Relaxed structures: MgSc4C2S

Films of MgSc4C2S with (11-20) faces were cut to different thicknesses. Each has the bulk's composition, and bare surfaces. Indices refer to the conventional cell of the ordered crystal (P-6m2). The in-plane lattice was held at the bulk's, and all atoms relaxed.

MgSc4C2S (P-6m2), relaxed in r2SCAN:
{"group": "P-6m2", "cell": {"a": 3.39, "c": 14.134}, "sites": [["C", "2i", "2/3", "1/3", 0.2861], ["Mg", "1a", 0, 0, 0], ["S", "1d", "1/3", "2/3", 0.5], ["Sc", "2g", 0, 0, 0.3758], ["Sc", "2h", "1/3", "2/3", 0.2035]]}

MgSc4C2S (P-6m2), relaxed in PBEsol:
{"group": "P-6m2", "cell": {"a": 3.358, "c": 14.016}, "sites": [["C", "2i", "2/3", "1/3", 0.2857], ["Mg", "1a", 0, 0, 0], ["S", "1d", "1/3", "2/3", 0.5], ["Sc", "2g", 0, 0, 0.3764], ["Sc", "2h", "1/3", "2/3", 0.2038]]}

MgSc4C2S (P-6m2), relaxed in r2SCAN+D3(BJ):
{"group": "P-6m2", "cell": {"a": 3.373, "c": 14.041}, "sites": [["C", "2i", "2/3", "1/3", 0.2855], ["Mg", "1a", 0, 0, 0], ["S", "1d", "1/3", "2/3", 0.5], ["Sc", "2g", 0, 0, 0.3756], ["Sc", "2h", "1/3", "2/3", 0.2022]]}

The (11-20) surface of MgSc4C2S (P-6m2), 5.0 Å film, relaxed in r2SCAN:
24
Lattice="14.1336 0 0 0 5.8722 0 0 0 16.3581" pbc="T T F"
S 7.067 1.358 6.176
Sc 2.778 0.708 6.644
Sc 11.356 0.708 6.644
Sc 5.24 3.087 6.592
Sc 8.894 3.087 6.592
Mg 0 2.755 6.746
C 4.034 4.889 6.684
C 10.1 4.889 6.684
Sc 5.326 0.083 8.179
Sc 8.807 0.083 8.179
C 4.041 1.957 8.179
C 10.092 1.957 8.179
Sc 2.8 3.895 8.179
Sc 11.334 3.895 8.179
S 7.067 4.063 8.179
Mg 0 5.696 8.179
Mg 0 2.755 9.612
Sc 2.778 0.708 9.714
Sc 11.356 0.708 9.714
C 4.034 4.889 9.674
C 10.1 4.889 9.674
Sc 5.24 3.087 9.766
Sc 8.894 3.087 9.766
S 7.067 1.358 10.182

The (11-20) surface of MgSc4C2S (P-6m2), 5.0 Å film, relaxed in PBEsol:
24
Lattice="14.0164 0 0 0 5.8161 0 0 0 16.3581" pbc="T T F"
S 7.008 1.289 6.241
Sc 5.208 3.034 6.601
Sc 8.808 3.034 6.601
Sc 2.782 0.727 6.65
Sc 11.234 0.727 6.65
Mg 0 2.79 6.733
C 4.002 4.841 6.697
C 10.014 4.841 6.697
Sc 5.31 0.071 8.179
Sc 8.707 0.071 8.179
C 4.006 1.927 8.179
C 10.01 1.927 8.179
Sc 2.787 3.866 8.179
Sc 11.23 3.866 8.179
S 7.008 3.982 8.179
Mg 0 5.701 8.179
Mg 0 2.79 9.625
Sc 2.782 0.727 9.708
Sc 11.234 0.727 9.708
C 4.002 4.841 9.661
C 10.014 4.841 9.661
Sc 5.208 3.034 9.757
Sc 8.808 3.034 9.757
S 7.008 1.289 10.117

The (11-20) surface of MgSc4C2S (P-6m2), 5.0 Å film, relaxed in r2SCAN+D3(BJ):
24
Lattice="14.0403 0 0 0 5.8421 0 0 0 16.3581" pbc="T T F"
S 7.02 1.33 6.178
Sc 2.744 0.709 6.636
Sc 11.296 0.709 6.636
Sc 5.202 3.065 6.59
Sc 8.838 3.065 6.59
Mg 0 2.765 6.739
C 3.997 4.864 6.681
C 10.043 4.864 6.681
Sc 5.289 0.081 8.179
Sc 8.751 0.081 8.179
C 4.006 1.946 8.179
C 10.035 1.946 8.179
Sc 2.768 3.874 8.179
Sc 11.273 3.874 8.179
S 7.02 4.031 8.179
Mg 0 5.688 8.179
Mg 0 2.765 9.619
Sc 2.744 0.709 9.722
Sc 11.296 0.709 9.722
C 3.997 4.864 9.677
C 10.043 4.864 9.677
Sc 5.202 3.065 9.768
Sc 8.838 3.065 9.768
S 7.02 1.33 10.18

The (11-20) surface of MgSc4C2S (P-6m2), 6.7 Å film, relaxed in r2SCAN:
32
Lattice="14.1336 0 0 0 5.8722 0 0 0 18.0372" pbc="T T F"
S 7.067 1.306 6.172
Sc 2.774 0.724 6.584
Sc 11.359 0.724 6.584
Sc 5.229 3.1 6.621
Sc 8.904 3.1 6.621
C 3.985 4.894 6.813
C 10.148 4.894 6.813
Mg 0 2.669 6.921
Sc 5.348 0.132 8.015
Sc 8.785 0.132 8.015
C 4.013 1.948 7.974
C 10.121 1.948 7.974
S 7.067 4.061 8.122
Mg 0 5.688 8.088
Sc 2.807 3.871 8.284
Sc 11.327 3.871 8.284
Sc 2.807 0.935 9.754
Sc 11.327 0.935 9.754
S 7.067 1.125 9.915
Mg 0 2.752 9.949
Sc 5.348 3.068 10.023
Sc 8.785 3.068 10.023
C 4.013 4.884 10.063
C 10.121 4.884 10.063
Mg 0 5.605 11.116
C 3.985 1.958 11.225
C 10.148 1.958 11.225
Sc 5.229 0.164 11.416
Sc 8.904 0.164 11.416
Sc 2.774 3.66 11.453
Sc 11.359 3.66 11.453
S 7.067 4.242 11.865

The (11-20) surface of MgSc4C2S (P-6m2), 6.7 Å film, relaxed in PBEsol:
32
Lattice="14.0164 0 0 0 5.8161 0 0 0 18.0372" pbc="T T F"
S 7.008 1.261 6.242
Sc 2.769 0.732 6.608
Sc 11.247 0.732 6.608
Sc 5.198 3.052 6.641
Sc 8.818 3.052 6.641
C 3.955 4.841 6.82
C 10.062 4.841 6.82
Mg 0 2.697 6.899
C 3.98 1.929 8.005
C 10.036 1.929 8.005
Sc 5.311 0.11 8.051
Sc 8.706 0.11 8.051
S 7.008 3.998 8.134
Mg 0 5.674 8.099
Sc 2.787 3.847 8.29
Sc 11.229 3.847 8.29
Sc 2.787 0.939 9.747
Sc 11.229 0.939 9.747
S 7.008 1.09 9.903
Mg 0 2.766 9.938
Sc 5.311 3.018 9.986
Sc 8.706 3.018 9.986
C 3.98 4.837 10.032
C 10.036 4.837 10.032
Mg 0 5.605 11.138
C 3.955 1.933 11.218
C 10.062 1.933 11.218
Sc 5.198 0.144 11.396
Sc 8.818 0.144 11.396
Sc 2.769 3.64 11.429
Sc 11.247 3.64 11.429
S 7.008 4.169 11.795

The (11-20) surface of MgSc4C2S (P-6m2), 6.7 Å film, relaxed in r2SCAN+D3(BJ):
32
Lattice="14.0403 0 0 0 5.8421 0 0 0 18.0372" pbc="T T F"
S 7.02 1.283 6.174
Sc 2.743 0.725 6.582
Sc 11.298 0.725 6.582
Sc 5.192 3.079 6.618
Sc 8.848 3.079 6.618
C 3.95 4.868 6.808
C 10.09 4.868 6.808
Mg 0 2.677 6.913
Sc 5.309 0.126 8.021
Sc 8.731 0.126 8.021
C 3.981 1.938 7.981
C 10.059 1.938 7.981
S 7.02 4.029 8.126
Mg 0 5.676 8.103
Sc 2.777 3.854 8.286
Sc 11.264 3.854 8.286
Sc 2.777 0.933 9.751
Sc 11.264 0.933 9.751
S 7.02 1.108 9.911
Mg 0 2.755 9.935
Sc 5.309 3.047 10.016
Sc 8.731 3.047 10.016
C 3.981 4.859 10.056
C 10.059 4.859 10.056
Mg 0 5.598 11.124
C 3.95 1.947 11.229
C 10.09 1.947 11.229
Sc 5.192 0.158 11.42
Sc 8.848 0.158 11.42
Sc 2.743 3.646 11.455
Sc 11.298 3.646 11.455
S 7.02 4.204 11.864

The (11-20) surface of MgSc4C2S (P-6m2), 8.4 Å film, relaxed in r2SCAN:
40
Lattice="14.1336 0 0 0 5.8722 0 0 0 19.7162" pbc="T T F"
S 7.067 1.313 6.105
Sc 2.791 0.734 6.618
Sc 11.342 0.734 6.618
Sc 5.24 3.068 6.574
Sc 8.894 3.068 6.574
C 3.991 4.884 6.71
C 10.142 4.884 6.71
Mg 0 2.684 6.873
Sc 5.331 0.066 8.08
Sc 8.802 0.066 8.08
C 4.041 1.961 8.068
C 10.092 1.961 8.068
S 7.067 4.005 8.09
Sc 2.833 3.921 8.224
Sc 11.3 3.921 8.224
Mg 0 5.752 8.269
Sc 2.869 0.95 9.858
Sc 11.265 0.95 9.858
S 7.067 1.065 9.858
Mg 0 2.848 9.858
Sc 5.288 2.983 9.858
Sc 8.845 2.983 9.858
C 4.079 4.917 9.858
C 10.055 4.917 9.858
Mg 0 5.752 11.447
Sc 2.833 3.921 11.493
Sc 11.3 3.921 11.493
Sc 5.331 0.066 11.636
Sc 8.802 0.066 11.636
C 4.041 1.961 11.648
C 10.092 1.961 11.648
S 7.067 4.005 11.627
Mg 0 2.684 12.843
C 3.991 4.884 13.006
C 10.142 4.884 13.006
Sc 2.791 0.734 13.099
Sc 11.342 0.734 13.099
Sc 5.24 3.068 13.142
Sc 8.894 3.068 13.142
S 7.067 1.313 13.611

The (11-20) surface of MgSc4C2S (P-6m2), 8.4 Å film, relaxed in PBEsol:
40
Lattice="14.0164 0 0 0 5.8161 0 0 0 19.7162" pbc="T T F"
S 7.008 1.261 6.182
Sc 2.788 0.746 6.644
Sc 11.228 0.746 6.644
Sc 5.209 3.025 6.604
Sc 8.808 3.025 6.604
C 3.961 4.832 6.735
C 10.055 4.832 6.735
Mg 0 2.707 6.863
Sc 5.304 0.058 8.103
Sc 8.712 0.058 8.103
C 4.006 1.936 8.083
C 10.01 1.936 8.083
S 7.008 3.945 8.121
Sc 2.819 3.887 8.244
Sc 11.198 3.887 8.244
Mg 0 5.727 8.276
Sc 2.861 0.95 9.858
S 7.008 1.039 9.858
Sc 11.156 0.95 9.858
Mg 0 2.831 9.858
Sc 5.262 2.946 9.858
Sc 8.754 2.946 9.858
C 4.046 4.874 9.858
C 9.97 4.874 9.858
Mg 0 5.727 11.44
Sc 2.819 3.887 11.473
Sc 11.198 3.887 11.473
Sc 5.304 0.058 11.613
Sc 8.712 0.058 11.613
C 4.006 1.936 11.633
C 10.01 1.936 11.633
S 7.008 3.945 11.595
Mg 0 2.707 12.853
C 3.961 4.832 12.981
C 10.055 4.832 12.981
Sc 2.788 0.746 13.072
Sc 11.228 0.746 13.072
Sc 5.209 3.025 13.112
Sc 8.808 3.025 13.112
S 7.008 1.261 13.534

The (11-20) surface of MgSc4C2S (P-6m2), 8.4 Å film, relaxed in r2SCAN+D3(BJ):
40
Lattice="14.0403 0 0 0 5.8421 0 0 0 19.7162" pbc="T T F"
S 7.02 1.289 6.114
Sc 2.756 0.737 6.62
Sc 11.284 0.737 6.62
Sc 5.201 3.05 6.575
Sc 8.84 3.05 6.575
C 3.954 4.859 6.711
C 10.086 4.859 6.711
Mg 0 2.671 6.883
Sc 5.295 0.065 8.084
Sc 8.746 0.065 8.084
C 4.007 1.952 8.073
C 10.033 1.952 8.073
S 7.02 3.977 8.095
Sc 2.8 3.903 8.229
Sc 11.24 3.903 8.229
Mg 0 5.729 8.284
Sc 2.837 0.949 9.858
Sc 11.204 0.949 9.858
S 7.02 1.054 9.858
Mg 0 2.834 9.858
Sc 5.252 2.967 9.858
Sc 8.788 2.967 9.858
C 4.047 4.893 9.858
C 9.993 4.893 9.858
Mg 0 5.729 11.432
Sc 2.8 3.903 11.487
Sc 11.24 3.903 11.487
Sc 5.295 0.065 11.632
Sc 8.746 0.065 11.632
C 4.007 1.952 11.643
C 10.033 1.952 11.643
S 7.02 3.977 11.621
Mg 0 2.671 12.833
C 3.954 4.859 13.005
C 10.086 4.859 13.005
Sc 2.756 0.737 13.096
Sc 11.284 0.737 13.096
Sc 5.201 3.05 13.141
Sc 8.84 3.05 13.141
S 7.02 1.289 13.602
